Relaxed structures: PtNiSi

One point defect at a time was put into PtNiSi: Ni-on-Si antisite; Si-on-Ni antisite; Pt vacancy. The perfect cell has 24 atoms. Its lattice was held, and the atoms relaxed.

A neutral Si-on-Ni antisite in PtNiSi (I-4m2), 24-atom cell, relaxed in PBE (VASP):
{"group": "I-4m2", "cell": {"a": 7.878, "c": 10.987}, "sites": [["Ni", "2a", 0, 0, 0], ["Ni", "4f", 0, 0.5, 0.501], ["Ni", "8h", 0.2492, 0.2508, 0.75], ["Pt", "2c", 0, 0.5, 0.25], ["Pt", "2d", 0, 0.5, 0.75], ["Pt", "4e", 0, 0, 0.252], ["Pt", "8g", 0.2492, 0.2492, 0.5], ["Si", "2b", 0, 0, 0.5], ["Si", "8i", 0, 0.2485, 0.8754], ["Si", "8i", 0, 0.2565, 0.3723]]}

A neutral Pt vacancy in PtNiSi (I-4m2), 24-atom cell, relaxed in PBE (VASP):
{"group": "I-4m2", "cell": {"a": 7.878, "c": 10.987}, "sites": [["Ni", "2a", 0, 0, 0], ["Ni", "2b", 0, 0, 0.5], ["Ni", "4f", 0, 0.5, 0.5013], ["Ni", "8h", 0.2497, 0.2503, 0.25], ["Pt", "2c", 0, 0.5, 0.25], ["Pt", "4e", 0, 0, 0.249], ["Pt", "8g", 0.2483, 0.2483, 0], ["Si", "8i", 0, 0.2502, 0.3754], ["Si", "8i", 0, 0.2614, 0.8685]]}
